TaCo2P (I41/amd)

The starting structure is that of TiCu2P (I41/amd), with Cu replaced by Co, and Ti replaced by Ta.

VASP relaxed the atoms and the lattice in PBE, with PBE PAW potentials (P, Co, Ta_pv), a 520 eV cutoff, Gaussian smearing of 0.1 eV and 7×7×7 k-points along the computed cell's own vectors. The spins are collinear and spin–orbit coupling is left out, so no moment has an orbital part. An atom's moment is the part within a sphere round it, so the atoms' moments needn't add up to the cell's. In a test, a search of spin orders like the one below ended with antiparallel spins for three in four known antiferromagnets, and with parallel ones for seven in eight ferromagnets.

Computing times, on virtual CPUs of a shared server
Method | k-points | Work | Runs | Total CPU time
PBE (VASP) | 7×7×7 | 1 cell of 16 atoms, relaxed | 5 | 4.8 h
A total includes any relaxation, mostly from another method's geometry, and further runs for band edges, spin states, other properties or references, whose cells and meshes can differ.

The PBE formation energy is against the pure elements, each relaxed by the same method, and has no fitted corrections. In a test on known compounds, such values lay typically 0.05 eV per atom from measured enthalpies, and over 0.18 in one case of ten. It doesn't show whether the crystal is stable against other compounds.

The crystal is tetragonal, I41/amd (No. 141, origin choice 1), with a = 3.533 Å, c = 31.450 Å. These and the sites are of the conventional cell, and the computed one has 16 atoms.

Element | Site | Position | Spin moment in PBE (μB)
P | 8e | 0, 0, 0.1964 | 0.00
Co | 8e | 0, 0, 0.0965 | 0.00
Co | 8e | 0, 0, 0.4032 | 0.00
Ta | 8e | 0, 0, 0.2787 | 0.00

Net spin moment of the 16-atom cell: PBE gives 0.01 μB
Formation energy: PBE gives −0.533 eV/atom
Volume: PBE gives 12.26 Å³ per atom

In PBE the state given has no atom with a moment of 0.1 μB or more, and no gap or one of under 0.1 eV. Its spins started with sizes of 2.5 μB on Co. The crystal was first relaxed from a start with parallel spins, and two other patterns of signs were then tried at that geometry. The first state is the one given. The nearest other had antiparallel spins that cancel, and lay 9 meV per atom of Co above it. So small a difference leaves the true order open. The relaxation kept the symmetry of the atoms and their starting spins. Any distortions of under 0.02 Å were then averaged out.